Relaxed structures: Ti6Ni2N

Films of Ti6Ni2N with (100) faces were cut to different thicknesses. Each has the bulk's composition, and bare surfaces. Indices refer to the conventional cell of the ordered crystal (C2/m). The in-plane lattice was held at the bulk's, and all atoms relaxed.

Ti6Ni2N (C2/m), relaxed in PBEsol:
{"group": "C2/m", "cell": {"a": 10.069, "b": 2.985, "c": 8.198, "beta": 90.63}, "sites": [["N", "2a", 0, 0, 0], ["Ni", "4i", 0.2408, 0, 0.7432], ["Ti", "4i", 0.0619, 0, 0.2426], ["Ti", "4i", 0.1302, 0.5, 0.5518], ["Ti", "4i", 0.1314, 0.5, 0.9447]]}

The (100) surface of Ti6Ni2N (C2/m), 5.0 Å film, relaxed in r2SCAN:
9
Lattice="3.006 0 0 0 8.2466 0 0 0 17.8443" pbc="T T F"
Ni 1.503 2.149 6.342
Ti 0 0.534 7.644
Ti 0 3.339 7.818
Ti 1.503 6.257 8.155
N 1.503 8.194 8.922
Ti 1.503 1.884 9.689
Ti 0 4.803 10.026
Ti 0 7.607 10.2
Ni 1.503 5.993 11.503

The (100) surface of Ti6Ni2N (C2/m), 5.0 Å film, relaxed in PBEsol:
9
Lattice="2.985 0 0 0 8.1998 0 0 0 17.8443" pbc="T T F"
Ni 1.492 2.106 6.389
Ti 0 0.491 7.643
Ti 0 3.357 7.81
Ti 1.492 6.183 8.242
N 1.492 8.148 8.922
Ti 1.492 1.913 9.602
Ti 0 4.738 10.035
Ti 0 7.604 10.201
Ni 1.492 5.989 11.456

The (100) surface of Ti6Ni2N (C2/m), 10.1 Å film, relaxed in r2SCAN:
18
Lattice="3.006 0 0 0 8.2466 0 0 0 22.8755" pbc="T T F"
Ni 1.503 2.073 6.31
Ti 0 0.454 7.622
Ti 0 3.354 7.665
Ti 1.503 6.206 8.278
N 1.503 8.191 8.905
Ti 1.503 1.897 9.624
Ti 0 4.496 10.126
Ti 0 7.68 10.241
Ni 1.503 5.996 11.297
Ni 0 2.092 11.579
Ti 1.503 0.409 12.634
Ti 1.503 3.593 12.75
Ti 0 6.192 13.251
N 0 8.145 13.97
Ti 0 1.882 14.597
Ti 1.503 4.735 15.211
Ti 1.503 7.634 15.254
Ni 0 6.016 16.566

The (100) surface of Ti6Ni2N (C2/m), 10.1 Å film, relaxed in PBEsol:
18
Lattice="2.985 0 0 0 8.1998 0 0 0 22.8755" pbc="T T F"
Ni 1.492 2.037 6.395
Ti 0 0.403 7.646
Ti 0 3.351 7.711
Ti 1.492 6.112 8.339
N 1.492 8.103 8.926
Ti 1.492 1.867 9.594
Ti 0 4.444 10.161
Ti 0 7.627 10.258
Ni 1.492 5.966 11.334
Ni 0 2.076 11.542
Ti 1.492 0.416 12.618
Ti 1.492 3.599 12.714
Ti 0 6.176 13.282
N 0 8.14 13.949
Ti 0 1.931 14.537
Ti 1.492 4.692 15.164
Ti 1.492 7.64 15.229
Ni 0 6.006 16.481

The (100) surface of Ti6Ni2N (C2/m), 15.1 Å film, relaxed in r2SCAN:
27
Lattice="3.006 0 0 0 8.2466 0 0 0 27.9066" pbc="T T F"
Ni 1.503 2.066 6.282
Ti 0 0.447 7.598
Ti 0 3.346 7.637
Ti 1.503 6.201 8.253
N 1.503 8.186 8.883
Ti 1.503 1.892 9.6
Ti 0 4.498 10.086
Ti 0 7.656 10.215
Ni 1.503 5.997 11.313
Ni 0 2.044 11.549
Ti 1.503 0.355 12.616
Ti 1.503 3.6 12.627
Ti 0 6.149 13.322
N 0 8.141 13.953
Ti 0 1.887 14.585
Ti 1.503 4.437 15.28
Ti 1.503 7.682 15.291
Ni 0 5.993 16.358
Ni 1.503 2.04 16.594
Ti 0 0.38 17.692
Ti 0 3.538 17.82
Ti 1.503 6.145 18.306
N 1.503 8.097 19.024
Ti 1.503 1.835 19.654
Ti 0 4.691 20.269
Ti 0 7.589 20.308
Ni 1.503 5.97 21.624

The (100) surface of Ti6Ni2N (C2/m), 15.1 Å film, relaxed in PBEsol:
27
Lattice="2.985 0 0 0 8.1998 0 0 0 27.9066" pbc="T T F"
Ni 1.492 2.027 6.392
Ti 0 0.391 7.647
Ti 0 3.338 7.712
Ti 1.492 6.098 8.338
N 1.492 8.092 8.925
Ti 1.492 1.854 9.601
Ti 0 4.436 10.155
Ti 0 7.602 10.252
Ni 1.492 5.956 11.358
Ni 0 2.021 11.554
Ti 1.492 0.338 12.62
Ti 1.492 3.584 12.643
Ti 0 6.112 13.345
N 0 8.095 13.953
Ti 0 1.879 14.561
Ti 1.492 4.407 15.263
Ti 1.492 7.653 15.287
Ni 0 5.969 16.353
Ni 1.492 2.035 16.548
Ti 0 0.389 17.655
Ti 0 3.555 17.752
Ti 1.492 6.137 18.306
N 1.492 8.099 18.982
Ti 1.492 1.892 19.569
Ti 0 4.653 20.194
Ti 0 7.599 20.26
Ni 1.492 5.964 21.515

The (100) surface of Ti6Ni2N (C2/m), 20.1 Å film, relaxed in r2SCAN:
36
Lattice="3.006 0 0 0 8.2466 0 0 0 32.9377" pbc="T T F"
Ni 1.503 2.071 6.251
Ti 0 0.456 7.572
Ti 0 3.351 7.606
Ti 1.503 6.213 8.224
N 1.503 8.196 8.857
Ti 1.503 1.902 9.574
Ti 0 4.506 10.056
Ti 0 7.666 10.19
Ni 1.503 6.002 11.281
Ni 0 2.051 11.523
Ti 1.503 0.363 12.591
Ti 1.503 3.607 12.596
Ti 0 6.16 13.286
N 0 8.15 13.931
Ti 0 1.897 14.56
Ti 1.503 4.451 15.246
Ti 1.503 7.663 15.259
Ni 0 6.001 16.378
Ni 1.503 1.983 16.56
Ti 0 0.321 17.679
Ti 0 3.532 17.692
Ti 1.503 6.086 18.378
N 1.503 8.08 19.007
Ti 1.503 1.824 19.652
Ti 0 4.377 20.342
Ti 0 7.62 20.346
Ni 1.503 5.932 21.415
Ni 0 1.981 21.657
Ti 1.503 0.318 22.748
Ti 1.503 3.478 22.881
Ti 0 6.082 23.364
N 0 8.034 24.081
Ti 0 1.771 24.714
Ti 1.503 4.633 25.332
Ti 1.503 7.528 25.366
Ni 0 5.913 26.687

The (100) surface of Ti6Ni2N (C2/m), 20.1 Å film, relaxed in PBEsol:
36
Lattice="2.985 0 0 0 8.1998 0 0 0 32.9377" pbc="T T F"
Ni 1.492 2.021 6.388
Ti 0 0.385 7.647
Ti 0 3.324 7.711
Ti 1.492 6.093 8.334
N 1.492 8.084 8.925
Ti 1.492 1.845 9.603
Ti 0 4.425 10.152
Ti 0 7.591 10.251
Ni 1.492 5.944 11.355
Ni 0 2.012 11.556
Ti 1.492 0.33 12.624
Ti 1.492 3.571 12.642
Ti 0 6.103 13.338
N 0 8.085 13.954
Ti 0 1.869 14.568
Ti 1.492 4.397 15.26
Ti 1.492 7.621 15.28
Ni 0 5.959 16.381
Ni 1.492 1.98 16.556
Ti 0 0.317 17.657
Ti 0 3.542 17.678
Ti 1.492 6.07 18.369
N 1.492 8.053 18.984
Ti 1.492 1.835 19.6
Ti 0 4.368 20.296
Ti 0 7.608 20.314
Ni 1.492 5.926 21.382
Ni 0 1.994 21.583
Ti 1.492 0.347 22.687
Ti 1.492 3.513 22.786
Ti 0 6.094 23.335
N 0 8.054 24.013
Ti 0 1.846 24.604
Ti 1.492 4.614 25.227
Ti 1.492 7.553 25.29
Ni 0 5.918 26.55
